Relaxed structures: AuCu

One point defect at a time was put into AuCu: Cu vacancy; Au-on-Cu antisite; Au vacancy. The perfect cell has 32 atoms. Its lattice was held, and the atoms relaxed.

AuCu (Pmma), relaxed in r2SCAN:
{"group": "Pmma", "cell": {"a": 4.524, "b": 2.798, "c": 4.595}, "sites": [["Au", "2f", 0.25, 0.5, 0.293], ["Cu", "2e", 0.25, 0, 0.8012]]}

AuCu (Pmma), relaxed in PBEsol:
{"group": "Pmma", "cell": {"a": 4.487, "b": 2.775, "c": 4.566}, "sites": [["Au", "2f", 0.25, 0.5, 0.2968], ["Cu", "2e", 0.25, 0, 0.8048]]}

A neutral Cu vacancy in AuCu (Pmma), 32-atom cell, relaxed in r2SCAN:
{"group": "Imm2", "cell": {"a": 9.047, "b": 11.19, "c": 9.19}, "sites": [["Au", "4d", 0, 0.1233, 0.5141], ["Au", "4d", 0, 0.124, 0.0246], ["Au", "4d", 0, 0.3746, 0.0209], ["Au", "4d", 0, 0.3748, 0.5224], ["Au", "8e", 0.2455, 0.1238, 0.2302], ["Au", "8e", 0.2487, 0.1252, 0.7279], ["Cu", "2a", 0, 0, 0.7742], ["Cu", "2b", 0, 0.5, 0.2756], ["Cu", "2b", 0, 0.5, 0.7751], ["Cu", "4c", 0.2491, 0.5, 0.9758], ["Cu", "4c", 0.2492, 0, 0.9758], ["Cu", "4d", 0, 0.25, 0.7752], ["Cu", "4d", 0, 0.2527, 0.2746], ["Cu", "8e", 0.2499, 0.2506, 0.4747]]}

A neutral Cu vacancy in AuCu (Pmma), 32-atom cell, relaxed in PBEsol:
{"group": "Imm2", "cell": {"a": 8.973, "b": 11.102, "c": 9.132}, "sites": [["Au", "4d", 0, 0.1234, 0.5153], ["Au", "4d", 0, 0.1239, 0.0263], ["Au", "4d", 0, 0.3746, 0.0224], ["Au", "4d", 0, 0.3748, 0.5246], ["Au", "8e", 0.2453, 0.1239, 0.229], ["Au", "8e", 0.2486, 0.1252, 0.7261], ["Cu", "2a", 0, 0, 0.7755], ["Cu", "2b", 0, 0.5, 0.2774], ["Cu", "2b", 0, 0.5, 0.7767], ["Cu", "4c", 0.249, 0.5, 0.9745], ["Cu", "4c", 0.2494, 0, 0.9741], ["Cu", "4d", 0, 0.2498, 0.7766], ["Cu", "4d", 0, 0.2531, 0.276], ["Cu", "8e", 0.2499, 0.2509, 0.4733]]}

A neutral Au-on-Cu antisite in AuCu (Pmma), 32-atom cell, relaxed in r2SCAN:
{"group": "Imm2", "cell": {"a": 9.047, "b": 11.19, "c": 9.19}, "sites": [["Au", "2a", 0, 0, 0.2797], ["Au", "4d", 0, 0.1272, 0.0165], ["Au", "4d", 0, 0.1277, 0.5342], ["Au", "4d", 0, 0.3755, 0.0227], ["Au", "4d", 0, 0.3756, 0.5178], ["Au", "8e", 0.2418, 0.3729, 0.7246], ["Au", "8e", 0.2478, 0.3754, 0.2292], ["Cu", "2a", 0, 0, 0.7783], ["Cu", "2b", 0, 0.5, 0.2743], ["Cu", "2b", 0, 0.5, 0.7764], ["Cu", "4c", 0.2492, 0, 0.9738], ["Cu", "4c", 0.2498, 0.5, 0.9729], ["Cu", "4d", 0, 0.2486, 0.2765], ["Cu", "4d", 0, 0.2507, 0.7776], ["Cu", "8e", 0.2495, 0.2481, 0.473]]}

A neutral Au-on-Cu antisite in AuCu (Pmma), 32-atom cell, relaxed in PBEsol:
{"group": "Imm2", "cell": {"a": 8.973, "b": 11.102, "c": 9.132}, "sites": [["Au", "2a", 0, 0, 0.2809], ["Au", "4d", 0, 0.1271, 0.0184], ["Au", "4d", 0, 0.1275, 0.5351], ["Au", "4d", 0, 0.3755, 0.5195], ["Au", "4d", 0, 0.3756, 0.0244], ["Au", "8e", 0.2424, 0.3731, 0.723], ["Au", "8e", 0.2481, 0.3754, 0.2278], ["Cu", "2a", 0, 0, 0.7797], ["Cu", "2b", 0, 0.5, 0.2759], ["Cu", "2b", 0, 0.5, 0.7778], ["Cu", "4c", 0.2491, 0, 0.9724], ["Cu", "4c", 0.2498, 0.5, 0.9715], ["Cu", "4d", 0, 0.2486, 0.2779], ["Cu", "4d", 0, 0.2509, 0.7789], ["Cu", "8e", 0.2494, 0.248, 0.4716]]}

A neutral Au vacancy in AuCu (Pmma), 32-atom cell, relaxed in r2SCAN:
{"group": "Imm2", "cell": {"a": 9.047, "b": 11.19, "c": 9.19}, "sites": [["Au", "2a", 0, 0, 0.0229], ["Au", "2a", 0, 0, 0.5233], ["Au", "2b", 0, 0.5, 0.5223], ["Au", "4c", 0.2465, 0.5, 0.224], ["Au", "4c", 0.2487, 0.5, 0.7286], ["Au", "4d", 0, 0.25, 0.5221], ["Au", "4d", 0, 0.2578, 0.0238], ["Au", "8e", 0.2496, 0.2501, 0.2267], ["Cu", "4d", 0, 0.1249, 0.2756], ["Cu", "4d", 0, 0.1266, 0.7788], ["Cu", "4d", 0, 0.3779, 0.2731], ["Cu", "4d", 0, 0.3787, 0.7831], ["Cu", "8e", 0.2449, 0.3775, 0.9735], ["Cu", "8e", 0.2481, 0.1252, 0.9723]]}

A neutral Au vacancy in AuCu (Pmma), 32-atom cell, relaxed in PBEsol:
{"group": "Imm2", "cell": {"a": 8.973, "b": 11.102, "c": 9.132}, "sites": [["Au", "2a", 0, 0, 0.0242], ["Au", "2a", 0, 0, 0.5245], ["Au", "2b", 0, 0.5, 0.5239], ["Au", "4c", 0.2466, 0.5, 0.223], ["Au", "4c", 0.2493, 0.5, 0.7266], ["Au", "4d", 0, 0.25, 0.5239], ["Au", "4d", 0, 0.2569, 0.0253], ["Au", "8e", 0.2498, 0.2501, 0.2253], ["Cu", "4d", 0, 0.1252, 0.2771], ["Cu", "4d", 0, 0.1264, 0.7797], ["Cu", "4d", 0, 0.3778, 0.2746], ["Cu", "4d", 0, 0.3789, 0.7846], ["Cu", "8e", 0.2448, 0.3776, 0.9723], ["Cu", "8e", 0.2483, 0.1253, 0.971]]}
